Computed properties of Sc2F3Br3 (R3)

Sc2F3Br3 was modelled from Sc2Cl3Br3 (R3; itself made from ScCl3 by substitution) by replacing Cl by F.

Method
The geometry is from PBE+D3(BJ) (420 eV cutoff) under symmetry constraints. Single-point runs followed with the hybrid HSE06. Values from the machine-learned potential SevenNet-0+D3(BJ) follow a separate relaxation.

Computing times, on virtual CPUs of a shared Intel Xeon (Granite Rapids) server
Method | k-points | One run
PBE+D3(BJ) | 5×5×5 | 36 s on 1 CPU
r2SCAN+D3(BJ) | 5×5×5 | 32 s on 1 CPU
HSE06 | 3×3×3 | 76 s on 1 CPU
SevenNet-0+D3(BJ) | n/a | under 1 s on 1 CPU
One run is the wall time to compute the 8-atom cell from scratch, at fixed geometry with those k-points, plus any analysis of its bands, orbitals and charges, which differs between methods.

The formation energy's elemental references include the Br2 molecule.

Structure
The crystal is trigonal (R3). Its primitive cell in POSCAR format:
Sc2F3Br3
1.0
3.0933 1.7859 5.581
-3.0933 1.7859 5.581
0 -3.5718 5.581
F Sc Br
3 2 3
Direct
0.929 0.4964 0.3594
0.4964 0.3594 0.929
0.3594 0.929 0.4964
0.6497 0.6497 0.6497
0.3174 0.3174 0.3174
0.7537 0.0813 0.4132
0.4132 0.7537 0.0813
0.0813 0.4132 0.7537

Sc has 3 Br at 2.66 and 3 F at 2.06 Å.

Properties
Property | Method and value
Band gap (eV) | PBE+D3(BJ) gives 3.03, HSE06 gives 4.46
Formation energy (eV/atom) | PBE+D3(BJ) gives −2.864, SevenNet-0+D3(BJ) gives −2.862
Volume per atom (Å³) | PBE+D3(BJ) gives 23.12, SevenNet-0+D3(BJ) gives 22.93
Mean static permittivity | PBE+D3(BJ) gives 6.7
Bulk modulus (GPa) | PBE+D3(BJ) gives 22, SevenNet-0+D3(BJ) gives 23
Harmonic-mean electron mass (m_e) | PBE+D3(BJ) gives 2.937

In PBE+D3(BJ) the gap is indirect; the valence edge is mainly Br p; the conduction edge is mainly Sc d.

Stability
At 0 K, PBE+D3(BJ) finds no imaginary vibration at the zone centre.